Computed properties of ZrTi2WC4 (C2/m)

ZrTi2WC4 was derived from ZrNb2WC4 (C2/m; itself made from TaNbC2 by substitution) by replacing Nb by Ti.

We optimised the atoms and lattice with plane-wave r2SCAN, keeping the symmetry. For comparison we relaxed it with PBEsol and the machine-learned potential SevenNet-l3i5.

Computing times, on virtual CPUs of a shared AMD EPYC server
Method | k-points | One run
r2SCAN | 12×12×7 | 96 s on 1 CPU
PBEsol | 12×12×7 | 59 s on 1 CPU
r2SCAN+D3(BJ)+SOC | 12×12×7 | 2.5 min on 2 CPUs
HSE06 | 10×10×6 | 60 s on 6 CPUs
HISS | 10×10×6 | 76 s on 6 CPUs
SevenNet-l3i5 | n/a | under 1 s on 1 CPU
PBEsol+DMFT (w2dynamics) | 12×12×6 | not given
One run is the wall time to compute the 8-atom cell from scratch, at fixed geometry with those k-points, plus any analysis of its bands, orbitals and charges, which differs between methods. DMFT's k-points and times are for primitive cells, which can have fewer atoms, and one run covers its bands and all the iterations of its loop.

The formation energy's elemental references include diamond-cubic C. The density of states is a broadened average over interpolated bands, and can be 20% or more from the value at the Fermi level itself.

The crystal is monoclinic (C2/m). Its primitive cell in JSON:
{"lattice_angstrom": [[5.1744, -1.5659, -0.0165], [5.1744, 1.5659, -0.0165], [-0.9538, 0.0, 5.3511]], "species": ["C", "C", "C", "C", "Zr", "Ti", "Ti", "W"], "fractional": [[0.13, 0.13, 0.3643], [0.3734, 0.3734, 0.1136], [0.6266, 0.6266, 0.8864], [0.87, 0.87, 0.6357], [0.5, 0.5, 0.5], [0.7518, 0.7518, 0.2468], [0.2482, 0.2482, 0.7532], [0.0, 0.0, 0.0]]}

Property | Method and value
Formation energy (eV/atom) | r2SCAN gives −0.787, PBEsol gives −0.713, SevenNet-l3i5 gives −0.663
Volume per atom (Å³) | r2SCAN gives 10.83, PBEsol gives 10.60, SevenNet-l3i5 gives 11.02
Bulk modulus (GPa) | SevenNet-l3i5 gives 256
Density of states at E_F (states/eV per atom) | r2SCAN gives 0.29, PBEsol gives 0.30

It has no band gap in r2SCAN, and the states at the Fermi level are mainly Ti d, C p and W d. It has none in HSE06 or HISS either. Dynamical mean-field theory (PBEsol+DMFT in w2dynamics; U = 3.7 eV and J = 0.57 eV on Ti d) describes the paramagnet at 600 K. Such results depend on U and J. The paramagnet is a Fermi liquid. It has a mass enhancement of 1.0 and no large unscreened d moment.

At 0 K, SevenNet-l3i5 finds no imaginary vibration in a supercell of 64 atoms.